Relaxed structures: Ga5Al2P7

One point defect at a time was put into Ga5Al2P7: P-on-Al antisite (site 1 of 2); Ga-on-P antisite (site 4 of 7). The perfect cell has 42 atoms. Its lattice was held, and the atoms relaxed.

Ga5Al2P7 (Cm), relaxed in r2SCAN:
{"group": "Cm", "cell": {"a": 16.83, "b": 3.862, "c": 9.455, "beta": 112.02}, "sites": [["Al", "2a", 0.2856, 0, 0.8574], ["Al", "2a", 0.3569, 0.5, 0.5709], ["Ga", "2a", 0.0005, 0, 0.0004], ["Ga", "2a", 0.0715, 0.5, 0.7146], ["Ga", "2a", 0.1424, 0, 0.4283], ["Ga", "2a", 0.2142, 0.5, 0.1432], ["Ga", "2a", 0.4287, 0, 0.2851], ["P", "2a", 0.0712, 0.5, 0.4643], ["P", "2a", 0.143, 0, 0.179], ["P", "2a", 0.2143, 0.5, 0.8933], ["P", "2a", 0.2855, 0, 0.6069], ["P", "2a", 0.3573, 0.5, 0.321], ["P", "2a", 0.4289, 0, 0.0356], ["P", "2a", 0.5, 0.5, 0.7499]]}

Ga5Al2P7 (Cm), relaxed in PBEsol:
{"group": "Cm", "cell": {"a": 16.789, "b": 3.854, "c": 9.436, "beta": 111.99}, "sites": [["Al", "2a", 0.2857, 0, 0.8575], ["Al", "2a", 0.3569, 0.5, 0.5709], ["Ga", "2a", 0.0006, 0, 0.0004], ["Ga", "2a", 0.0715, 0.5, 0.7145], ["Ga", "2a", 0.1422, 0, 0.4282], ["Ga", "2a", 0.2142, 0.5, 0.1434], ["Ga", "2a", 0.4287, 0, 0.2851], ["P", "2a", 0.0001, 0, 0.7501], ["P", "2a", 0.0712, 0.5, 0.4644], ["P", "2a", 0.143, 0, 0.1792], ["P", "2a", 0.2141, 0.5, 0.8935], ["P", "2a", 0.2853, 0, 0.6066], ["P", "2a", 0.3573, 0.5, 0.3207], ["P", "2a", 0.4292, 0, 0.0357]]}

Ga5Al2P7 (Cm), relaxed in r2SCAN+D4:
{"group": "Cm", "cell": {"a": 16.755, "b": 3.851, "c": 9.418, "beta": 111.98}, "sites": [["Al", "2a", 0.2856, 0, 0.8574], ["Al", "2a", 0.3569, 0.5, 0.5709], ["Ga", "2a", 0.0005, 0, 0.0004], ["Ga", "2a", 0.0715, 0.5, 0.7146], ["Ga", "2a", 0.1423, 0, 0.4283], ["Ga", "2a", 0.2142, 0.5, 0.1432], ["Ga", "2a", 0.4287, 0, 0.2851], ["P", "2a", 0, 0, 0.7499], ["P", "2a", 0.0712, 0.5, 0.4643], ["P", "2a", 0.143, 0, 0.1791], ["P", "2a", 0.2143, 0.5, 0.8933], ["P", "2a", 0.2855, 0, 0.6068], ["P", "2a", 0.3573, 0.5, 0.3209], ["P", "2a", 0.429, 0, 0.0356]]}

A neutral P-on-Al antisite (site 1 of 2) in Ga5Al2P7 (Cm), 42-atom cell, relaxed in r2SCAN:
42
Lattice="-3.5443 0 8.7658 8.415 -5.7927 -0.0011 8.415 5.7927 -0.0011" pbc="T T T"
Ga 8.38 -1.931 0.022
Ga 0.034 0.005 0.021
Ga 8.449 1.926 0.02
P 4.438 0.006 0.849
P 12.853 1.925 0.848
P 12.85 -1.931 0.935
Al 11.508 0.002 1.242
Al 3.093 1.929 1.243
P 3.157 -1.931 1.251
P 7.512 -5.777 2.184
P 7.516 -1.931 2.21
P 7.512 1.915 2.184
Ga 6.171 -3.845 2.488
Ga 6.171 -0.016 2.488
Ga 6.209 3.862 2.495
P 10.634 0.003 3.442
P 2.219 1.928 3.443
P 2.067 -1.931 3.636
Al 9.309 -1.931 3.763
Al 0.848 0.024 3.787
Al 9.263 1.907 3.786
P 5.298 -3.849 4.683
P 5.298 -0.013 4.683
P 5.346 3.862 4.692
Ga 3.951 -1.931 5.009
Ga 12.424 -0.01 4.996
Ga 4.009 1.941 4.997
P 8.415 -1.931 5.954
P -0.024 0.044 5.966
P 8.391 1.886 5.965
Ga 7.056 -3.838 6.271
Ga 7.056 -0.024 6.271
Ga 7.135 3.862 6.252
P 3.104 -1.931 7.201
P 11.563 -0.027 7.191
P 3.148 1.958 7.192
Ga 10.199 -1.931 7.511
Ga 1.807 0.023 7.454
Ga 10.222 1.908 7.453
P 6.182 -3.839 8.46
P 6.182 -0.022 8.46
P 6.287 3.862 8.469

A neutral P-on-Al antisite (site 1 of 2) in Ga5Al2P7 (Cm), 42-atom cell, relaxed in PBEsol:
42
Lattice="-3.5338 0 8.7491 8.3944 -5.7809 0.0007 8.3944 5.7809 0.0007" pbc="T T T"
Ga 8.363 -1.927 0.01
Ga 0.02 0.006 0.016
Ga 8.414 1.921 0.016
P 12.82 -1.927 0.937
P 4.428 0.023 0.877
P 12.823 1.904 0.877
Al 11.481 -0.004 1.244
Al 3.087 1.931 1.243
P 3.123 -1.927 1.27
P 7.497 -5.769 2.183
P 7.498 -1.927 2.198
P 7.497 1.916 2.183
Ga 6.163 -3.844 2.489
Ga 6.163 -0.01 2.489
Ga 6.191 3.854 2.497
P 10.612 -0.001 3.442
P 2.217 1.928 3.442
P 2.123 -1.927 3.542
Al 9.281 -1.927 3.758
Al 0.86 0.021 3.765
Al 9.254 1.906 3.766
P 5.295 -3.848 4.679
P 5.295 -0.006 4.679
P 5.33 3.854 4.691
Ga 3.967 -1.927 4.996
Ga 12.392 -0.01 4.998
Ga 3.997 1.937 4.997
P 8.394 -1.927 5.948
P -0.015 0.028 5.949
P 8.38 1.899 5.95
Ga 7.049 -3.838 6.259
Ga 7.049 -0.016 6.259
Ga 7.106 3.854 6.254
P 3.091 -1.927 7.177
P 11.52 -0.018 7.184
P 3.126 1.945 7.183
Ga 10.172 -1.927 7.501
Ga 1.791 0.016 7.457
Ga 10.186 1.911 7.458
P 6.169 -3.837 8.441
P 6.169 -0.017 8.441
P 6.233 3.854 8.454

A neutral P-on-Al antisite (site 1 of 2) in Ga5Al2P7 (Cm), 42-atom cell, relaxed in r2SCAN+D4:
42
Lattice="-3.5263 0 8.7332 8.3773 -5.776 0.001 8.3773 5.776 0.001" pbc="T T T"
Ga 8.34 -1.925 0.024
Ga 0.038 0.004 0.023
Ga 8.416 1.921 0.024
P 4.415 0.005 0.844
P 12.792 1.92 0.845
P 12.793 -1.925 0.936
Al 11.457 0.002 1.239
Al 3.08 1.924 1.238
P 3.146 -1.925 1.252
P 7.476 -5.758 2.177
P 7.481 -1.925 2.205
P 7.476 1.907 2.177
Ga 6.14 -3.833 2.478
Ga 6.14 -0.017 2.478
Ga 6.184 3.851 2.489
P 10.588 0.003 3.432
P 2.21 1.923 3.431
P 2.052 -1.925 3.623
Al 9.268 -1.925 3.751
Al 0.843 0.027 3.772
Al 9.22 1.899 3.773
P 5.274 -3.837 4.666
P 5.274 -0.014 4.666
P 5.326 3.851 4.679
Ga 3.932 -1.925 4.988
Ga 12.371 -0.011 4.981
Ga 3.994 1.936 4.98
P 8.379 -1.925 5.935
P -0.023 0.047 5.945
P 8.355 1.879 5.946
Ga 7.025 -3.825 6.249
Ga 7.025 -0.025 6.249
Ga 7.109 3.851 6.234
P 3.09 -1.925 7.174
P 11.517 -0.029 7.169
P 3.139 1.954 7.168
Ga 1.803 0.025 7.425
Ga 10.18 1.901 7.426
Ga 10.156 -1.925 7.487
P 6.155 -3.827 8.43
P 6.155 -0.024 8.43
P 6.27 3.851 8.447

A neutral Ga-on-P antisite (site 4 of 7) in Ga5Al2P7 (Cm), 42-atom cell, spin-polarized, relaxed in r2SCAN:
42
Lattice="-3.5443 0 8.7658 8.415 -5.7927 -0.0011 8.415 5.7927 -0.0011" pbc="T T T"
Ga 8.358 -5.745 0.038
Ga 8.401 -1.931 0.001
Ga 8.358 1.884 0.038
P 12.851 -1.931 0.912
P 4.444 0.019 0.932
P 12.859 1.912 0.931
Al 11.519 -0.012 1.242
Al 3.104 1.942 1.243
Al 3.199 -1.931 1.325
P 7.505 -5.777 2.222
P 7.525 -1.931 2.197
P 7.505 1.915 2.222
Ga 6.191 -3.853 2.529
Ga 6.191 -0.009 2.529
Ga 6.19 3.862 2.491
P 10.65 -0.016 3.435
P 2.235 1.946 3.436
P 2.215 -1.931 3.461
Al 0.906 0.023 3.736
Al 9.321 1.908 3.735
Al 9.304 -1.931 3.759
P 5.301 -3.854 4.711
P 5.301 -0.008 4.711
P 5.33 3.862 4.685
Ga 3.981 -1.931 5.042
Ga 12.417 -0.008 5.016
Ga 4.002 1.939 5.017
P 8.404 -1.931 5.946
P 0.015 0.021 5.909
P 8.43 1.91 5.908
Ga 7.148 3.862 6.208
Ga 7.08 -3.866 6.261
Ga 7.08 0.004 6.261
P 3.085 -1.931 7.215
P 11.504 0.009 7.193
P 3.089 1.922 7.194
Ga 10.189 -1.931 7.494
Ga 1.755 -0.001 7.493
Ga 10.17 1.932 7.492
Ga 6.164 3.862 8.389
P 6.19 -3.855 8.452
P 6.19 -0.007 8.452

A neutral Ga-on-P antisite (site 4 of 7) in Ga5Al2P7 (Cm), 42-atom cell, spin-polarized, relaxed in PBEsol:
42
Lattice="-3.5338 0 8.7491 8.3944 -5.7809 0.0007 8.3944 5.7809 0.0007" pbc="T T T"
Ga 8.333 -5.742 0.041
Ga 8.382 -1.927 0.003
Ga 8.333 1.888 0.041
P 12.824 -1.927 0.908
P 4.437 0.02 0.929
P 12.831 1.907 0.93
Al 11.49 -0.012 1.239
Al 3.095 1.939 1.238
Al 3.182 -1.927 1.31
P 7.483 -5.765 2.218
P 7.505 -1.927 2.192
P 7.483 1.911 2.218
Ga 6.174 -3.843 2.529
Ga 6.174 -0.011 2.529
Ga 6.174 3.854 2.489
P 10.631 -0.018 3.433
P 2.237 1.945 3.432
P 2.216 -1.927 3.455
Al 0.908 0.024 3.726
Al 9.302 1.903 3.726
Al 9.281 -1.927 3.756
P 5.288 -3.844 4.705
P 5.288 -0.009 4.705
P 5.324 3.854 4.682
Ga 3.971 -1.927 5.039
Ga 12.391 -0.009 5.011
Ga 3.997 1.936 5.01
P 8.38 -1.927 5.94
P 0.018 0.023 5.898
P 8.413 1.904 5.898
Ga 7.139 3.854 6.204
Ga 7.063 -3.86 6.253
Ga 7.063 0.006 6.253
P 3.077 -1.927 7.206
P 11.476 0.008 7.18
P 3.082 1.919 7.179
Ga 10.167 -1.927 7.478
Ga 1.752 -0.001 7.48
Ga 10.147 1.928 7.481
P 6.17 -3.853 8.436
P 6.17 -0.001 8.436
Ga 6.156 3.854 8.379

A neutral Ga-on-P antisite (site 4 of 7) in Ga5Al2P7 (Cm), 42-atom cell, spin-polarized, relaxed in r2SCAN+D4:
42
Lattice="-3.5263 0 8.7332 8.3773 -5.776 0.001 8.3773 5.776 0.001" pbc="T T T"
Ga 8.323 -5.729 0.041
Ga 8.363 -1.925 0.003
Ga 8.323 1.878 0.041
P 12.795 -1.925 0.911
P 4.423 0.019 0.929
P 12.8 1.907 0.93
Al 11.468 -0.012 1.24
Al 3.09 1.937 1.239
Al 3.18 -1.925 1.319
P 7.472 -5.76 2.215
P 7.491 -1.925 2.19
P 7.472 1.909 2.215
Ga 6.162 -3.841 2.521
Ga 6.162 -0.009 2.521
Ga 6.163 3.851 2.483
P 2.205 -1.925 3.45
P 10.604 -0.016 3.426
P 2.227 1.941 3.425
Al 9.263 -1.925 3.748
Al 0.903 0.023 3.722
Al 9.281 1.902 3.723
P 5.278 -3.842 4.695
P 5.278 -0.008 4.695
P 5.308 3.851 4.669
Ga 3.964 -1.925 5.025
Ga 12.363 -0.008 5.001
Ga 3.986 1.934 5
P 8.368 -1.925 5.927
P 0.016 0.021 5.889
P 8.394 1.904 5.889
Ga 7.05 -3.854 6.24
Ga 7.05 0.004 6.24
Ga 7.119 3.851 6.187
P 3.072 -1.925 7.19
P 11.455 0.008 7.17
P 3.078 1.917 7.169
Ga 10.147 -1.925 7.468
Ga 1.75 -0.001 7.466
Ga 10.127 1.926 7.467
P 6.164 -3.844 8.423
P 6.164 -0.007 8.423
Ga 6.138 3.851 8.361
